Relaxed structures: Pd2AgSe4

In Pd2AgSe4, one Ag atom in 4 was replaced by Cu, In or Au. All runs used one cell of 28 atoms, in which the atoms and the lattice relaxed.

Pd2AgSe4 (I41/amd), relaxed in PBEsol:
{"group": "I4_1/amd", "origin": 2, "cell": {"a": 7.534, "c": 10.622}, "sites": [["Ag", "4b", 0, 0.25, 0.375], ["Pd", "8c", 0, 0, 0], ["Se", "16h", 0, 0.0295, 0.764]]}

Pd2AgSe4 (I41/amd), relaxed in r2SCAN:
{"group": "I4_1/amd", "origin": 2, "cell": {"a": 7.602, "c": 10.745}, "sites": [["Ag", "4b", 0, 0.25, 0.375], ["Pd", "8c", 0, 0, 0], ["Se", "16h", 0, 0.0291, 0.7643]]}

Pd2AgSe4 (I41/amd), relaxed in HISS:
{"group": "I4_1/amd", "origin": 2, "cell": {"a": 7.565, "c": 10.689}, "sites": [["Ag", "4b", 0, 0.25, 0.375], ["Pd", "8c", 0, 0, 0], ["Se", "16h", 0, 0.0319, 0.7655]]}

Pd2AgSe4 (I41/amd), relaxed in HSE06:
{"group": "I4_1/amd", "origin": 2, "cell": {"a": 7.599, "c": 10.714}, "sites": [["Ag", "4b", 0, 0.25, 0.375], ["Pd", "8c", 0, 0, 0], ["Se", "16h", 0, 0.0322, 0.7653]]}

Cu substituting for Ag in Pd2AgSe4 (I41/amd), 1 in 4, relaxed in PBEsol:
{"group": "P-4m2", "cell": {"a": 7.474, "c": 10.587}, "sites": [["Ag", "1b", 0.5, 0.5, 0], ["Ag", "2g", 0, 0.5, 0.7503], ["Cu", "1d", 0, 0, 0.5], ["Pd", "4j", 0, 0.2478, 0.129], ["Pd", "4k", 0.2464, 0.5, 0.3786], ["Se", "4j", 0, 0.2231, 0.8911], ["Se", "4j", 0, 0.2661, 0.37], ["Se", "4k", 0.22, 0.5, 0.1434], ["Se", "4k", 0.2799, 0.5, 0.6128]]}

Cu substituting for Ag in Pd2AgSe4 (I41/amd), 1 in 4, relaxed in r2SCAN:
{"group": "P-4m2", "cell": {"a": 7.539, "c": 10.707}, "sites": [["Ag", "1b", 0.5, 0.5, 0], ["Ag", "2g", 0, 0.5, 0.7499], ["Cu", "1d", 0, 0, 0.5], ["Pd", "4j", 0, 0.2476, 0.1292], ["Pd", "4k", 0.2465, 0.5, 0.3789], ["Se", "4j", 0, 0.2234, 0.8911], ["Se", "4j", 0, 0.2651, 0.3704], ["Se", "4k", 0.2201, 0.5, 0.1441], ["Se", "4k", 0.2795, 0.5, 0.6124]]}

Cu substituting for Ag in Pd2AgSe4 (I41/amd), 1 in 4, relaxed in HISS:
{"group": "P-4m2", "cell": {"a": 7.506, "c": 10.647}, "sites": [["Ag", "1b", 0.5, 0.5, 0], ["Ag", "2g", 0, 0.5, 0.7493], ["Cu", "1d", 0, 0, 0.5], ["Pd", "4j", 0, 0.2479, 0.1296], ["Pd", "4k", 0.2462, 0.5, 0.379], ["Se", "4j", 0, 0.2198, 0.8914], ["Se", "4j", 0, 0.269, 0.3691], ["Se", "4k", 0.217, 0.5, 0.1455], ["Se", "4k", 0.2823, 0.5, 0.6108]]}

Cu substituting for Ag in Pd2AgSe4 (I41/amd), 1 in 4, relaxed in HSE06:
{"group": "P-4m2", "cell": {"a": 7.541, "c": 10.671}, "sites": [["Ag", "1b", 0.5, 0.5, 0], ["Ag", "2g", 0, 0.5, 0.7495], ["Cu", "1d", 0, 0, 0.5], ["Pd", "4j", 0, 0.2477, 0.1291], ["Pd", "4k", 0.2462, 0.5, 0.3787], ["Se", "4j", 0, 0.2201, 0.8917], ["Se", "4j", 0, 0.2693, 0.3687], ["Se", "4k", 0.2168, 0.5, 0.1449], ["Se", "4k", 0.2827, 0.5, 0.6112]]}

In substituting for Ag in Pd2AgSe4 (I41/amd), 1 in 4, relaxed in PBEsol:
{"group": "P-4m2", "cell": {"a": 7.589, "c": 10.64}, "sites": [["Ag", "1b", 0.5, 0.5, 0], ["Ag", "2g", 0, 0.5, 0.7507], ["In", "1d", 0, 0, 0.5], ["Pd", "4j", 0, 0.2498, 0.1228], ["Pd", "4k", 0.2541, 0.5, 0.3747], ["Se", "4j", 0, 0.2193, 0.8882], ["Se", "4j", 0, 0.2858, 0.3583], ["Se", "4k", 0.2198, 0.5, 0.1374], ["Se", "4k", 0.2791, 0.5, 0.6116]]}

In substituting for Ag in Pd2AgSe4 (I41/amd), 1 in 4, relaxed in r2SCAN:
{"group": "P-4m2", "cell": {"a": 7.664, "c": 10.723}, "sites": [["Ag", "1b", 0.5, 0.5, 0], ["Ag", "2g", 0, 0.5, 0.7513], ["In", "1d", 0, 0, 0.5], ["Pd", "4j", 0, 0.2494, 0.1234], ["Pd", "4k", 0.2542, 0.5, 0.3758], ["Se", "4j", 0, 0.2194, 0.8882], ["Se", "4j", 0, 0.2832, 0.3608], ["Se", "4k", 0.2195, 0.5, 0.1382], ["Se", "4k", 0.2791, 0.5, 0.6124]]}

In substituting for Ag in Pd2AgSe4 (I41/amd), 1 in 4, relaxed in HISS:
{"group": "P-4m2", "cell": {"a": 7.621, "c": 10.67}, "sites": [["Ag", "1b", 0.5, 0.5, 0], ["Ag", "2g", 0, 0.5, 0.7506], ["In", "1d", 0, 0, 0.5], ["Pd", "4j", 0, 0.2485, 0.1248], ["Pd", "4k", 0.2544, 0.5, 0.3776], ["Se", "4j", 0, 0.2167, 0.8893], ["Se", "4j", 0, 0.2834, 0.3622], ["Se", "4k", 0.2161, 0.5, 0.1421], ["Se", "4k", 0.2806, 0.5, 0.6105]]}

In substituting for Ag in Pd2AgSe4 (I41/amd), 1 in 4, relaxed in HSE06:
{"group": "P-4m2", "cell": {"a": 7.652, "c": 10.712}, "sites": [["Ag", "1b", 0.5, 0.5, 0], ["Ag", "2g", 0, 0.5, 0.7507], ["In", "1d", 0, 0, 0.5], ["Pd", "4j", 0, 0.2489, 0.1241], ["Pd", "4k", 0.2542, 0.5, 0.3764], ["Se", "4j", 0, 0.2169, 0.8896], ["Se", "4j", 0, 0.2851, 0.3605], ["Se", "4k", 0.2163, 0.5, 0.1406], ["Se", "4k", 0.2812, 0.5, 0.6106]]}

Au substituting for Ag in Pd2AgSe4 (I41/amd), 1 in 4, relaxed in PBEsol:
{"group": "P-4m2", "cell": {"a": 7.533, "c": 10.617}, "sites": [["Ag", "1b", 0.5, 0.5, 0], ["Ag", "2g", 0, 0.5, 0.7499], ["Au", "1d", 0, 0, 0.5], ["Pd", "4j", 0, 0.2495, 0.1254], ["Pd", "4k", 0.2497, 0.5, 0.3757], ["Se", "4j", 0, 0.2204, 0.8888], ["Se", "4j", 0, 0.2782, 0.3623], ["Se", "4k", 0.2197, 0.5, 0.14], ["Se", "4k", 0.2794, 0.5, 0.6112]]}

Au substituting for Ag in Pd2AgSe4 (I41/amd), 1 in 4, relaxed in r2SCAN:
{"group": "P-4m2", "cell": {"a": 7.596, "c": 10.737}, "sites": [["Ag", "1b", 0.5, 0.5, 0], ["Ag", "2g", 0, 0.5, 0.7499], ["Au", "1d", 0, 0, 0.5], ["Pd", "4j", 0, 0.2494, 0.1256], ["Pd", "4k", 0.2496, 0.5, 0.3759], ["Se", "4j", 0, 0.221, 0.8891], ["Se", "4j", 0, 0.2771, 0.3626], ["Se", "4k", 0.2202, 0.5, 0.1407], ["Se", "4k", 0.2788, 0.5, 0.611]]}

Au substituting for Ag in Pd2AgSe4 (I41/amd), 1 in 4, relaxed in HISS:
{"group": "P-4m2", "cell": {"a": 7.556, "c": 10.68}, "sites": [["Ag", "1b", 0.5, 0.5, 0], ["Ag", "2g", 0, 0.5, 0.7495], ["Au", "1d", 0, 0, 0.5], ["Pd", "4j", 0, 0.2493, 0.126], ["Pd", "4k", 0.2494, 0.5, 0.3765], ["Se", "4j", 0, 0.2181, 0.8902], ["Se", "4j", 0, 0.2789, 0.3622], ["Se", "4k", 0.2171, 0.5, 0.1428], ["Se", "4k", 0.2814, 0.5, 0.6095]]}

Au substituting for Ag in Pd2AgSe4 (I41/amd), 1 in 4, relaxed in HSE06:
{"group": "P-4m2", "cell": {"a": 7.591, "c": 10.707}, "sites": [["Ag", "1b", 0.5, 0.5, 0], ["Ag", "2g", 0, 0.5, 0.7496], ["Au", "1d", 0, 0, 0.5], ["Pd", "4j", 0, 0.2493, 0.1258], ["Pd", "4k", 0.2494, 0.5, 0.3762], ["Se", "4j", 0, 0.218, 0.8902], ["Se", "4j", 0, 0.2794, 0.3619], ["Se", "4k", 0.217, 0.5, 0.1422], ["Se", "4k", 0.2817, 0.5, 0.6098]]}
